Relaxed structures: CuGaS2

In CuGaS2, one Cu atom in 10 was replaced by Ca or Sc. All runs used one cell of 40 atoms, in which the atoms and the lattice relaxed.

Ca substituting for Cu in CuGaS2 (I-42d), 1 in 10, relaxed in r2SCAN:
{"group": "I-4", "cell": {"a": 12.068, "c": 10.644}, "sites": [["Ca", "2d", 0, 0.5, 0.75], ["Cu", "2b", 0, 0, 0.5], ["Cu", "8g", 0.0983, 0.7031, 0.0037], ["Cu", "8g", 0.1026, 0.2026, 0.2473], ["Ga", "2a", 0, 0, 0], ["Ga", "2c", 0, 0.5, 0.25], ["Ga", "8g", 0.0996, 0.1909, 0.7531], ["Ga", "8g", 0.1047, 0.7063, 0.494], ["S", "8g", 0.0442, 0.8518, 0.3716], ["S", "8g", 0.0512, 0.351, 0.1234], ["S", "8g", 0.0515, 0.8504, 0.8763], ["S", "8g", 0.0557, 0.3279, 0.6094], ["S", "8g", 0.2487, 0.7511, 0.1278]]}

Ca substituting for Cu in CuGaS2 (I-42d), 1 in 10, relaxed in PBEsol:
{"group": "I-4", "cell": {"a": 11.975, "c": 10.607}, "sites": [["Ca", "2d", 0, 0.5, 0.75], ["Cu", "2b", 0, 0, 0.5], ["Cu", "8g", 0.0981, 0.7031, 0.0036], ["Cu", "8g", 0.1026, 0.2025, 0.2478], ["Ga", "2a", 0, 0, 0], ["Ga", "2c", 0, 0.5, 0.25], ["Ga", "8g", 0.0992, 0.1908, 0.7531], ["Ga", "8g", 0.1052, 0.7064, 0.4937], ["S", "8g", 0.0424, 0.8529, 0.3717], ["S", "8g", 0.0502, 0.349, 0.1239], ["S", "8g", 0.0538, 0.8493, 0.8762], ["S", "8g", 0.0566, 0.3287, 0.6083], ["S", "8g", 0.2475, 0.7494, 0.1278]]}

Ca substituting for Cu in CuGaS2 (I-42d), 1 in 10, relaxed in r2SCAN+rVV10:
{"group": "I-4", "cell": {"a": 12.02, "c": 10.602}, "sites": [["Ca", "2d", 0, 0.5, 0.75], ["Cu", "2b", 0, 0, 0.5], ["Cu", "8g", 0.0982, 0.7029, 0.0034], ["Cu", "8g", 0.1026, 0.2029, 0.2472], ["Ga", "2a", 0, 0, 0], ["Ga", "2c", 0, 0.5, 0.25], ["Ga", "8g", 0.0995, 0.1906, 0.7533], ["Ga", "8g", 0.1049, 0.7065, 0.4941], ["S", "8g", 0.0437, 0.852, 0.3715], ["S", "8g", 0.0511, 0.3508, 0.1231], ["S", "8g", 0.052, 0.8503, 0.8764], ["S", "8g", 0.0558, 0.3277, 0.6093], ["S", "8g", 0.2483, 0.7508, 0.1279]]}

Sc substituting for Cu in CuGaS2 (I-42d), 1 in 10, spin-polarized, relaxed in r2SCAN:
{"group": "I-4", "cell": {"a": 12.011, "c": 10.581}, "sites": [["Cu", "2b", 0, 0, 0.5], ["Cu", "8g", 0.0993, 0.7011, 0.0024], ["Cu", "8g", 0.1031, 0.2019, 0.248], ["Ga", "2a", 0, 0, 0], ["Ga", "2c", 0, 0.5, 0.25], ["Ga", "8g", 0.0997, 0.1926, 0.7531], ["Ga", "8g", 0.1015, 0.7044, 0.4952], ["S", "8g", 0.0447, 0.8515, 0.372], ["S", "8g", 0.0507, 0.3511, 0.1247], ["S", "8g", 0.0517, 0.8504, 0.8774], ["S", "8g", 0.053, 0.3379, 0.618], ["S", "8g", 0.2488, 0.2498, 0.8747], ["Sc", "2d", 0, 0.5, 0.75]]}

Sc substituting for Cu in CuGaS2 (I-42d), 1 in 10, spin-polarized, relaxed in PBEsol (doubtful):
{"group": "I-4", "cell": {"a": 11.931, "c": 10.574}, "sites": [["Cu", "2b", 0, 0, 0.5], ["Cu", "8g", 0.0986, 0.7007, 0.0006], ["Cu", "8g", 0.1024, 0.2021, 0.2486], ["Ga", "2a", 0, 0, 0], ["Ga", "2c", 0, 0.5, 0.25], ["Ga", "8g", 0.1007, 0.1915, 0.7541], ["Ga", "8g", 0.1035, 0.7039, 0.4949], ["S", "8g", 0.0428, 0.8521, 0.3735], ["S", "8g", 0.0491, 0.3486, 0.1246], ["S", "8g", 0.0536, 0.339, 0.6186], ["S", "8g", 0.0539, 0.85, 0.8766], ["S", "8g", 0.2475, 0.7479, 0.1248], ["Sc", "2d", 0, 0.5, 0.75]]}

Sc substituting for Cu in CuGaS2 (I-42d), 1 in 10, spin-polarized, relaxed in r2SCAN+rVV10:
{"group": "I-4", "cell": {"a": 11.961, "c": 10.538}, "sites": [["Cu", "2b", 0, 0, 0.5], ["Cu", "8g", 0.0995, 0.701, 0.0025], ["Cu", "8g", 0.1034, 0.2022, 0.2479], ["Ga", "2a", 0, 0, 0], ["Ga", "2c", 0, 0.5, 0.25], ["Ga", "8g", 0.0994, 0.1925, 0.7531], ["Ga", "8g", 0.1015, 0.7046, 0.495], ["S", "8g", 0.0442, 0.8517, 0.3718], ["S", "8g", 0.0506, 0.3509, 0.1247], ["S", "8g", 0.0522, 0.8502, 0.8775], ["S", "8g", 0.0531, 0.3378, 0.6178], ["S", "8g", 0.2489, 0.2498, 0.8747], ["Sc", "2d", 0, 0.5, 0.75]]}
